Crystal record: AuMgBi (R-3m)

This crystal was derived from AgZnBi (C2/m) by replacing Zn by Mg, then replacing Ag by Au.

Our DFT code relaxed the cell in PBEsol, with our DFT code's soft PAW datasets, plane waves to 420 eV, Gaussian smearing of 0.1 eV. A copy was also relaxed with the machine-learned potential PET-OMat-S and r2SCAN (our DFT code).

Computing times, on virtual CPUs of a shared AMD EPYC server
Method | k-points | One run
PBEsol (our DFT code) | 9×9×6 | 65 s on 1 CPU
MS-PBEl (VASP) | 9×9×6 | not given
r2SCAN (our DFT code) | 9×9×6 | 59 s on 1 CPU
HSE06 (VASP) | 5×5×3 | not given
PET-OMat-S | n/a | under 1 s on 1 CPU
One run is the wall time to compute the 6-atom cell from scratch, at fixed geometry with those k-points, plus any analysis of its bands, orbitals and charges, which differs between methods.

An atom moved by 1.2 Å as the cell relaxed, so its bonds may not be those that it was built with. The cell's proportions changed by 26% as it relaxed. The density of states is a broadened average over interpolated bands, and can be 20% or more from the value at the Fermi level itself.

The crystal is trigonal, R-3m (No. 166, hexagonal axes), with a = 4.675 Å, c = 23.319 Å. Its sites are Mg 6c (0, 0, 0.1266); Au 6c (0, 0, 0.2418); Bi 6c (0, 0, 0.3804).

Formation energy (eV/atom): PBEsol gives −0.298, PET-OMat-S gives −0.290, r2SCAN gives −0.305
Volume per atom (Å³): PBEsol gives 24.52, PET-OMat-S gives 25.56, r2SCAN gives 25.03
Bulk modulus (GPa): PBEsol gives 69, PET-OMat-S gives 62, r2SCAN gives 62
Density of states at E_F (states/eV per atom): PBEsol gives 0.42, r2SCAN gives 0.43
Shear modulus (GPa): PBEsol gives 18, PET-OMat-S gives 16, r2SCAN gives 15
Debye temperature from elasticity (K): PBEsol gives 156, PET-OMat-S gives 148, r2SCAN gives 143
Highest phonon at Γ (cm⁻¹): PBEsol gives 236, PET-OMat-S gives 220, r2SCAN gives 236

It has no band gap in PBEsol. The hybrid HSE06 in our DFT code has no result, as its relaxation didn't settle in 14 steps.

At 0 K, PBEsol finds no imaginary vibration at the zone centre.